Tetragonal Sr4CdS5 from first principles

Sr4CdS5 was built from Sr4PbS5 (I4/m) by replacing Pb by Cd.

The geometry is from HSE06 (VASP, 520 eV cutoff) under symmetry constraints. Single-point runs followed with MS-PBEl (VASP). Values from r2SCAN (VASP) and the machine-learned potential PET-MAD-S 1.6 follow a separate relaxation.

Computing times, on virtual CPUs of a shared AMD EPYC server
Method | k-points | One run
HSE06 (VASP) | 3×3×3 | 5.4 min on 12 CPUs
r2SCAN (VASP) | 5×5×5 | 3.8 min on 2 CPUs
MS-PBEl (VASP) | 5×5×5 | 8.7 min on 1 CPU
PET-MAD-S 1.6 | n/a | under 1 s on 1 CPU
One run is the wall time to compute the 10-atom cell from scratch, at fixed geometry with those k-points, plus any analysis of its bands, orbitals and charges, which differs between methods. Semilocal runs correct the energies, forces and stresses of HSE06 (VASP) for a coarse k-mesh, and a single run's time leaves them out.

The formation energy's elemental references include the S8 molecule. MS-PBEl is a meta-GGA “made simple”, meant for molecules on metals. MS-PBEl typically makes a semiconductor's gap 0.7 eV too narrow. The HSE06 k-mesh is coarse, which can put its gap about 0.05 eV off.

data_Sr4CdS5
_symmetry_space_group_name_H-M 'I4/m'
_symmetry_Int_Tables_number 87
_cell_length_a 9.352
_cell_length_b 9.352
_cell_length_c 5.972
_cell_angle_alpha 90
_cell_angle_beta 90
_cell_angle_gamma 90
loop_
_atom_site_label
_atom_site_fract_x
_atom_site_fract_y
_atom_site_fract_z
S1 0 0 0.5
S2 0.2875 0.0939 0
Sr1 0.203 0.4017 0
Cd1 0 0 0

Sr has 6 S at 2.93 to 3.08 Å; Cd has 6 S at 2.83 to 2.99 Å.

At 0 K, PET-MAD-S 1.6 finds it unstable, with imaginary vibration at the zone centre (down to 56i cm⁻¹).

Property | Method and value
Band gap (eV) | HSE06 gives 3.17, r2SCAN gives 2.64, MS-PBEl gives 2.63
Formation energy (eV/atom) | HSE06 gives −1.931, r2SCAN gives −2.077, PET-MAD-S 1.6 gives −2.124
Volume per atom (Å³) | HSE06 gives 26.11, r2SCAN gives 26.22, PET-MAD-S 1.6 gives 26.11
Bulk modulus (GPa) | PET-MAD-S 1.6 gives 55
Harmonic-mean electron mass (m_e) | r2SCAN gives 0.406
Harmonic-mean hole mass (m_e) | r2SCAN gives 0.62

In HSE06 the gap is direct; the valence edge is mainly S p; the conduction edge is mainly Cd s and S s.